Relaxed structures: PtSe2

In PtSe2, one Pt atom in 9 was replaced by B, Sc or Zr. All runs used one cell of 27 atoms, in which the atoms and the lattice relaxed.

PtSe2 (P-3m1), relaxed in rVV10:
{"group": "P-3m1", "cell": {"a": 3.824, "c": 5.167}, "sites": [["Pt", "1a", 0, 0, 0], ["Se", "2d", "1/3", "2/3", 0.2553]]}

B substituting for Pt in PtSe2 (P-3m1), 1 in 9, relaxed in rVV10:
{"group": "R-3m", "cell": {"a": 11.305, "c": 15.655}, "sites": [["B", "3a", 0, 0, 0], ["Pt", "6c", 0, 0, 0.3338], ["Pt", "18f", 0, 0.3286, 0], ["Se", "18h", 0.1032, 0.2064, 0.9172], ["Se", "18h", 0.1093, 0.5546, 0.2482], ["Se", "18h", 0.1099, 0.5549, 0.9152]]}

Sc substituting for Pt in PtSe2 (P-3m1), 1 in 9, relaxed in rVV10:
27
Lattice="0 6.595 5.3971 -5.7116 3.297 -5.3964 -5.7118 -3.2971 5.3965" pbc="T T T"
Se -1.999 1.142 -1.404
Se -9.444 1.151 -1.423
Se -5.729 7.64 -1.362
Se -5.73 1.088 -1.334
Se -7.644 4.398 -1.331
Se -3.814 4.399 -1.33
Pt -7.629 -0.001 0.011
Pt -3.83 -0.001 0.011
Pt -5.729 3.296 -0.012
Pt -1.923 3.3 0.019
Pt -3.823 6.59 0.019
Se -7.627 2.199 1.33
Se -3.831 2.198 1.331
Se -5.73 5.489 1.332
Se -5.73 1.104 4.097
Se -7.629 4.391 4.097
Se -3.829 4.392 4.096
Sc -5.705 -3.224 5.413
Pt -3.823 0.003 5.413
Pt -5.729 3.296 5.44
Pt -1.923 3.293 5.413
Se -7.641 2.19 6.761
Se -3.818 2.189 6.759
Se -9.471 5.456 6.818
Se -5.731 5.506 6.757
Se -1.973 5.465 6.798
Se -5.729 -0.985 6.858

Zr substituting for Pt in PtSe2 (P-3m1), 1 in 9, relaxed in rVV10:
27
Lattice="-0.0001 6.5552 5.5084 -5.6799 3.2865 -5.518 -5.6803 -3.2866 5.5184" pbc="T T T"
Se -9.313 1.173 -1.636
Se -5.716 1.073 -1.35
Se -7.632 4.351 -1.371
Se -5.74 7.591 -1.447
Se -1.868 1.089 -1.304
Se -3.822 4.411 -1.336
Pt -5.717 3.277 -0.024
Pt -1.936 3.291 0.021
Pt -3.837 6.588 0.022
Se -7.609 2.192 1.325
Se -3.827 2.184 1.337
Se -5.738 5.46 1.331
Se -5.738 1.091 4.18
Se -7.609 4.359 4.186
Se -3.827 4.367 4.173
Pt -3.837 -0.037 5.489
Pt -5.718 3.273 5.535
Pt -1.936 3.259 5.489
Zr -10.973 6.553 5.51
Pt -7.623 6.553 5.51
Pt -3.788 6.553 5.51
Se -3.822 2.139 6.846
Se -1.867 5.462 6.814
Se -7.633 2.199 6.882
Se -5.716 5.478 6.861
Se -5.74 -1.04 6.958
Se -9.314 5.377 7.146
